Relaxed structures: MgTe

In MgTe, one Mg atom in 18 was replaced by In or Hg. All runs used one cell of 36 atoms, in which the atoms and the lattice relaxed.

In substituting for Mg in MgTe (P63mc), 1 in 18, spin-polarized, relaxed in r2SCAN (VASP):
{"group": "R3m", "cell": {"a": 13.776, "c": 22.442}, "sites": [["In", "3a", 0, 0, 0.7224], ["Mg", "3a", 0, 0, 0.0554], ["Mg", "3a", 0, 0, 0.3891], ["Mg", "9b", 0.2211, 0.4422, 0.2204], ["Mg", "9b", 0.2213, 0.4426, 0.5578], ["Mg", "9b", 0.222, 0.111, 0.2224], ["Mg", "18c", 0.0007, 0.3355, 0.722], ["Te", "3a", 0, 0, 0.2635], ["Te", "3a", 0, 0, 0.5889], ["Te", "3a", 0, 0, 0.9298], ["Te", "9b", 0.2155, 0.4311, 0.4335], ["Te", "9b", 0.222, 0.4439, 0.0958], ["Te", "9b", 0.222, 0.111, 0.0969], ["Te", "18c", 0.0005, 0.3345, 0.9305]]}

In substituting for Mg in MgTe (P63mc), 1 in 18, spin-polarized, relaxed in PBEsol (VASP):
{"group": "R3m", "cell": {"a": 13.749, "c": 22.299}, "sites": [["In", "3a", 0, 0, 0.7243], ["Mg", "3a", 0, 0, 0.0549], ["Mg", "3a", 0, 0, 0.3892], ["Mg", "9b", 0.2212, 0.4424, 0.5576], ["Mg", "9b", 0.2214, 0.4429, 0.2212], ["Mg", "9b", 0.2218, 0.1109, 0.2223], ["Mg", "18c", 0.0006, 0.336, 0.7221], ["Te", "3a", 0, 0, 0.2634], ["Te", "3a", 0, 0, 0.5913], ["Te", "3a", 0, 0, 0.929], ["Te", "9b", 0.2158, 0.4315, 0.4326], ["Te", "9b", 0.2218, 0.1109, 0.0965], ["Te", "9b", 0.222, 0.111, 0.4295], ["Te", "18c", 0.0005, 0.3326, 0.2635]]}

Hg substituting for Mg in MgTe (P63mc), 1 in 18, relaxed in r2SCAN (VASP):
{"group": "R3m", "cell": {"a": 13.728, "c": 22.39}, "sites": [["Hg", "3a", 0, 0, 0.721], ["Mg", "3a", 0, 0, 0.0558], ["Mg", "3a", 0, 0, 0.389], ["Mg", "9b", 0.2215, 0.4431, 0.2218], ["Mg", "9b", 0.222, 0.111, 0.8895], ["Mg", "9b", 0.2222, 0.4444, 0.8891], ["Mg", "18c", 0.0006, 0.3338, 0.7221], ["Te", "3a", 0, 0, 0.2637], ["Te", "3a", 0, 0, 0.5937], ["Te", "3a", 0, 0, 0.9305], ["Te", "9b", 0.2205, 0.4409, 0.4312], ["Te", "9b", 0.2221, 0.111, 0.0971], ["Te", "9b", 0.2221, 0.4442, 0.0967], ["Te", "18c", 0, 0.3333, 0.2637]]}

Hg substituting for Mg in MgTe (P63mc), 1 in 18, relaxed in PBEsol (VASP):
{"group": "R3m", "cell": {"a": 13.692, "c": 22.271}, "sites": [["Hg", "3a", 0, 0, 0.7208], ["Mg", "3a", 0, 0, 0.056], ["Mg", "3a", 0, 0, 0.3891], ["Mg", "9b", 0.2216, 0.4432, 0.222], ["Mg", "9b", 0.2218, 0.1109, 0.8895], ["Mg", "9b", 0.2222, 0.4444, 0.8893], ["Mg", "18c", 0.0005, 0.3336, 0.7223], ["Te", "3a", 0, 0, 0.2636], ["Te", "3a", 0, 0, 0.5941], ["Te", "3a", 0, 0, 0.9306], ["Te", "9b", 0.2212, 0.4424, 0.4307], ["Te", "9b", 0.2221, 0.1111, 0.0971], ["Te", "9b", 0.2221, 0.4443, 0.0966], ["Te", "18c", 0, 0.3333, 0.9302]]}
